Relaxed structures: SnSi2Ge3

Films of SnSi2Ge3 with (100) faces were cut to different thicknesses. Hydrogen caps every broken bond. Indices refer to the conventional cell of the ordered crystal (I-4m2). On the cubic axes of the simpler crystal in which Si and Sn aren't told apart, (100) is of the type {110}. The in-plane lattice was held at the bulk's, and all atoms relaxed.

SnSi2Ge3 (I-4m2), relaxed in r2SCAN (VASP):
{"group": "I-4m2", "cell": {"a": 4.048, "c": 17.251}, "sites": [["Ge", "2c", 0, 0.5, 0.25], ["Ge", "4f", 0, 0.5, 0.5941], ["Si", "4e", 0, 0, 0.3285], ["Sn", "2a", 0, 0, 0]]}

The (100) surface of SnSi2Ge3 (I-4m2), 4.1 Å film, hydrogen-capped, relaxed in r2SCAN (VASP):
24
Lattice="4.0488 0 0 0 17.2536 0 0 0 17.7635" pbc="T T F"
H 2.024 7.654 6.379
H 0 11.038 6.554
H 2.024 13.501 6.618
H 0 16.589 6.631
H 2.024 2.092 6.829
H 0 5.184 6.777
Sn 2.024 8.605 7.81
Ge 0 10.187 7.832
Si 2.024 14.354 7.84
Ge 0 15.664 7.862
Si 2.024 2.974 8.031
Ge 0 4.287 8.028
Si 0 11.601 9.733
Ge 2.024 12.914 9.736
Ge 2.024 1.561 9.931
Si 0 5.728 9.923
Ge 2.024 7.037 9.902
Sn 0 17.232 9.954
H 0 10.719 10.935
H 2.024 13.811 10.986
H 0 4.874 11.146
H 2.024 7.962 11.132
H 2.024 2.412 11.21
H 0 16.28 11.385

The (100) surface of SnSi2Ge3 (I-4m2), 6.1 Å film, hydrogen-capped, relaxed in r2SCAN (VASP):
30
Lattice="4.0488 0 0 0 17.2536 0 0 0 19.7899" pbc="T T F"
H 2.024 7.791 6.351
H 0 16.449 6.531
H 0 5.2 6.719
H 0 11.141 6.705
H 2.024 2.085 6.75
H 2.024 13.367 6.752
Sn 2.024 8.656 7.838
Ge 0 15.617 7.826
Si 2.024 14.305 7.912
Si 2.024 2.966 7.953
Ge 0 4.285 7.958
Ge 0 10.242 7.953
Ge 2.024 1.593 9.895
Si 0 5.687 9.895
Ge 2.024 7.023 9.895
Si 0 11.616 9.895
Ge 2.024 12.966 9.895
Sn 0 17.236 9.895
Si 2.024 2.966 11.836
Ge 0 4.285 11.832
Ge 0 10.242 11.836
Si 2.024 14.305 11.878
Sn 2.024 8.656 11.952
Ge 0 15.617 11.964
H 2.024 2.085 13.039
H 2.024 13.367 13.038
H 0 5.2 13.071
H 0 11.141 13.084
H 0 16.449 13.259
H 2.024 7.791 13.439

The (100) surface of SnSi2Ge3 (I-4m2), 8.1 Å film, hydrogen-capped, relaxed in r2SCAN (VASP):
36
Lattice="4.0488 0 0 0 17.2536 0 0 0 21.8163" pbc="T T F"
H 2.024 7.893 6.282
H 0 16.358 6.503
H 0 5.183 6.705
H 2.024 2.064 6.762
H 0 11.228 6.762
H 2.024 13.299 6.82
Sn 2.024 8.705 7.799
Ge 0 15.571 7.827
Si 2.024 2.959 7.956
Ge 0 4.275 7.951
Ge 0 10.285 7.978
Si 2.024 14.262 7.96
Ge 2.024 7.039 9.829
Ge 2.024 1.591 9.905
Si 0 5.703 9.87
Sn 0 17.227 9.868
Si 0 11.601 9.964
Ge 2.024 12.958 9.973
Ge 0 4.331 11.843
Si 2.024 2.974 11.852
Sn 2.024 8.601 11.949
Ge 0 10.218 11.911
Si 2.024 14.329 11.947
Ge 0 15.666 11.987
Ge 2.024 1.658 13.838
Si 0 5.636 13.856
Si 0 11.586 13.86
Ge 2.024 12.902 13.866
Sn 0 0.078 14.017
Ge 2.024 6.945 13.989
H 0 4.673 14.996
H 2.024 2.601 15.054
H 0 10.691 15.054
H 2.024 13.81 15.111
H 2.024 7.731 15.313
H 0 16.52 15.535
